Hexagonal Ag4CTe6O from first principles

This crystal was built from Li4CS6O (P31m; itself made from Li2PS3 by substitution) by replacing S by Te, then replacing Li by Ag.

VASP relaxed the cell in PBE, with PBE PAW potentials (C, O, Ag, Te), a 520 eV cutoff, Gaussian smearing of 0.1 eV. A copy was also relaxed with the machine-learned potential SevenNet-0.

Computing times, on virtual CPUs of a shared server
Method | k-points | One run
PBE (VASP) | 6×6×4 | 3.4 min on 2 CPUs
r2SCAN (VASP) | 6×6×4 | 4.2 min on 4 CPUs
SevenNet-0 | n/a | under 1 s on 1 CPU
One run is the wall time to compute the 12-atom cell from scratch, at fixed geometry with those k-points, plus any analysis of its bands, orbitals and charges, which differs between methods.

A machine-learned potential finds that this structure, once disturbed, distorts and gains at least 13 meV per atom. The density of states is a broadened average over interpolated bands, and can be 20% or more from the value at the Fermi level itself. The formation energy's elemental references include diamond-cubic C.

The crystal is hexagonal, P-62m (No. 189), with a = 6.570 Å, c = 7.986 Å. Its sites are Ag 4h (1/3, 2/3, 0.252); C 1a (0, 0, 0); O 1b (0, 0, 1/2); Te 3f (0, 0.6825, 0), 3g (0, 0.3370, 1/2).

Formation energy (eV/atom): PBE gives 0.216, SevenNet-0 gives 0.207
Volume per atom (Å³): PBE gives 24.88, SevenNet-0 gives 25.55
Density of states within 0.4 eV of E_F (states/eV per atom): PBE gives 0.49

It has no band gap in PBE.

At 0 K, SevenNet-0 finds it unstable, with imaginary vibration at the zone centre (down to 266i cm⁻¹). In PBE it is unstable against its elements.